Relaxed structures: BaSrAl4O8

In BaSrAl4O8, every Al atom was replaced by Sc or In. Each began in the structure of BaSrAl4O8, and the atoms and the lattice relaxed within its symmetry.

BaSrAl4O8 (P-31m), relaxed in PBEsol (VASP):
{"group": "P-31m", "cell": {"a": 5.258, "c": 7.91}, "sites": [["Al", "4h", "1/3", "2/3", 0.2215], ["Ba", "1a", 0, 0, 0], ["O", "2c", "1/3", "2/3", 0], ["O", "6k", 0, 0.3585, 0.2877], ["Sr", "1b", 0, 0, 0.5]]}

BaSrAl4O8 (P-31m), relaxed in SG4 (VASP):
{"group": "P-31m", "cell": {"a": 5.251, "c": 7.931}, "sites": [["Al", "4h", "1/3", "2/3", 0.2206], ["Ba", "1a", 0, 0, 0], ["O", "2c", "1/3", "2/3", 0], ["O", "6k", 0, 0.3591, 0.2872], ["Sr", "1b", 0, 0, 0.5]]}

BaSrSc4O8 (P-31m), relaxed in PBEsol (VASP):
{"group": "P-31m", "cell": {"a": 5.749, "c": 8.019}, "sites": [["Ba", "1a", 0, 0, 0], ["O", "2c", "1/3", "2/3", 0], ["O", "6k", 0, 0.3275, 0.2958], ["Sc", "4h", "1/3", "2/3", 0.2401], ["Sr", "1b", 0, 0, 0.5]]}

BaSrSc4O8 (P-31m), relaxed in r2SCAN (VASP):
{"group": "P-31m", "cell": {"a": 5.791, "c": 8.067}, "sites": [["Ba", "1a", 0, 0, 0], ["O", "2c", "1/3", "2/3", 0], ["O", "6k", 0, 0.3292, 0.2963], ["Sc", "4h", "1/3", "2/3", 0.2401], ["Sr", "1b", 0, 0, 0.5]]}

BaSrSc4O8 (P-31m), relaxed in SG4 (VASP):
{"group": "P-31m", "cell": {"a": 5.751, "c": 8.042}, "sites": [["Ba", "1a", 0, 0, 0], ["O", "2c", "1/3", "2/3", 0], ["O", "6k", 0, 0.3281, 0.2958], ["Sc", "4h", "1/3", "2/3", 0.2394], ["Sr", "1b", 0, 0, 0.5]]}

BaSrIn4O8 (P-31m), unstable to distortion according to a learned potential, relaxed in PBEsol (VASP):
{"group": "P-31m", "cell": {"a": 5.811, "c": 8.365}, "sites": [["Ba", "1a", 0, 0, 0], ["In", "4h", "1/3", "2/3", 0.2407], ["O", "2c", "1/3", "2/3", 0], ["O", "6k", 0, 0.3133, 0.3001], ["Sr", "1b", 0, 0, 0.5]]}

BaSrIn4O8 (P-31m), unstable to distortion according to a learned potential, relaxed in r2SCAN (VASP):
{"group": "P-31m", "cell": {"a": 5.844, "c": 8.362}, "sites": [["Ba", "1a", 0, 0, 0], ["In", "4h", "1/3", "2/3", 0.2413], ["O", "2c", "1/3", "2/3", 0], ["O", "6k", 0, 0.3169, 0.3008], ["Sr", "1b", 0, 0, 0.5]]}

BaSrIn4O8 (P-31m), unstable to distortion according to a learned potential, relaxed in SG4 (VASP):
{"group": "P-31m", "cell": {"a": 5.813, "c": 8.397}, "sites": [["Ba", "1a", 0, 0, 0], ["In", "4h", "1/3", "2/3", 0.24], ["O", "2c", "1/3", "2/3", 0], ["O", "6k", 0, 0.3137, 0.3001], ["Sr", "1b", 0, 0, 0.5]]}

BaSrSc4O8 (P-31m), held on the lattice of BaSrAl4O8, relaxed in HSE06 (VASP):
{"group": "P-31m", "cell": {"a": 5.268, "c": 7.931}, "sites": [["Ba", "1a", 0, 0, 0], ["O", "2c", "1/3", "2/3", 0], ["O", "6k", 0, 0.3074, 0.2972], ["Sc", "4h", "1/3", "2/3", 0.2381], ["Sr", "1b", 0, 0, 0.5]]}

BaSrSc4O8 (P-31m), held on the lattice of BaSrAl4O8, relaxed in PBEsol (VASP):
{"group": "P-31m", "cell": {"a": 5.258, "c": 7.91}, "sites": [["Ba", "1a", 0, 0, 0], ["O", "2c", "1/3", "2/3", 0], ["O", "6k", 0, 0.3047, 0.2958], ["Sc", "4h", "1/3", "2/3", 0.2384], ["Sr", "1b", 0, 0, 0.5]]}

BaSrSc4O8 (P-31m), held on the lattice of BaSrAl4O8, relaxed in r2SCAN (VASP):
{"group": "P-31m", "cell": {"a": 5.272, "c": 7.907}, "sites": [["Ba", "1a", 0, 0, 0], ["O", "2c", "1/3", "2/3", 0], ["O", "6k", 0, 0.306, 0.297], ["Sc", "4h", "1/3", "2/3", 0.2392], ["Sr", "1b", 0, 0, 0.5]]}

BaSrSc4O8 (P-31m), held on the lattice of BaSrAl4O8, relaxed in SG4 (VASP):
{"group": "P-31m", "cell": {"a": 5.251, "c": 7.93}, "sites": [["Ba", "1a", 0, 0, 0], ["O", "2c", "1/3", "2/3", 0], ["O", "6k", 0, 0.3048, 0.296], ["Sc", "4h", "1/3", "2/3", 0.2378], ["Sr", "1b", 0, 0, 0.5]]}
